Crystal record: ZrTiTa4Si12 (P2)

This crystal was derived from ZrTiV4Si12 (P2; itself made from TiMo2Si6 by substitution) by replacing V by Ta.

We optimised the atoms and lattice with plane-wave r2SCAN in VASP, keeping the symmetry. For comparison we relaxed it with PBEsol (Quantum ESPRESSO) and the machine-learned potential PET-MAD-S 1.6.

Computing times, on virtual CPUs of a shared server
Method | k-points | One run
r2SCAN (VASP) | 6×5×4 | not given
r2SCAN (GPAW) | 6×5×4 | 7.7 min on 8 CPUs
PBEsol (Quantum ESPRESSO) | 6×5×4 | not given
LAK (VASP) | 6×5×4 | not given
PET-MAD-S 1.6 | n/a | under 1 s on 1 CPU
One run is the wall time to compute the 18-atom cell from scratch, at fixed geometry with those k-points, plus any analysis of its bands, orbitals and charges, which differs between methods.

The density of states is a broadened average over interpolated bands, and can be 20% or more from the value at the Fermi level itself.

Method | Formation energy (eV/atom) | Volume per atom (Å³) | Bulk modulus (GPa) | Density of states within 0.4 eV of E_F (states/eV per atom)
r2SCAN | −0.476 | 14.67 | n/a | 0.24
PBEsol | −0.616 | 14.49 | n/a | 0.26
PET-MAD-S 1.6 | −0.482 | 14.52 | 155 | n/a

It has no band gap in r2SCAN.

At 0 K, PET-MAD-S 1.6 finds no imaginary vibration in a supercell of 72 atoms.

The crystal is monoclinic (P2). Its primitive cell in fractional coordinates:
a, b, c = 4.796, 6.613, 8.327 Å; α, β, γ = 90°, 90.09°, 90°
Si 0.9815 0.5 0.8337
Si 0.5076 0.8315 0.8335
Si 0.2538 0.1695 0.0876
Si 0.0185 0.5 0.1663
Si 0.4924 0.8315 0.1665
Si 0.7462 0.1695 0.9124
Si 0.485 0.5005 0.3205
Si 0.0096 0.837 0.3275
Si 0.7457 0.1618 0.5906
Si 0.515 0.5005 0.6795
Si 0.9904 0.837 0.6725
Si 0.2543 0.1618 0.4094
Ti 0.5 0.5003 0
Ta 0 0.8361 0
Ta 0.2486 0.1664 0.7517
Ta 0.5 0.8307 0.5
Ta 0.7514 0.1664 0.2483
Zr 0 0.4995 0.5